Relaxed structures: VFeCoGe

In VFeCoGe, every Co atom was replaced by Ni or Ir. Each began in the structure of VFeCoGe, and the atoms and the lattice relaxed within its symmetry.

VFeIrGe (F-43m), held on the lattice of VFeCoGe, spin-polarized, relaxed in PBE (Quantum ESPRESSO):
{"group": "F-43m", "cell": {"a": 5.744}, "sites": [["Fe", "4c", 0.25, 0.25, 0.25], ["Ge", "4a", 0, 0, 0], ["Ir", "4d", 0.25, 0.25, 0.75], ["V", "4b", 0, 0, 0.5]]}
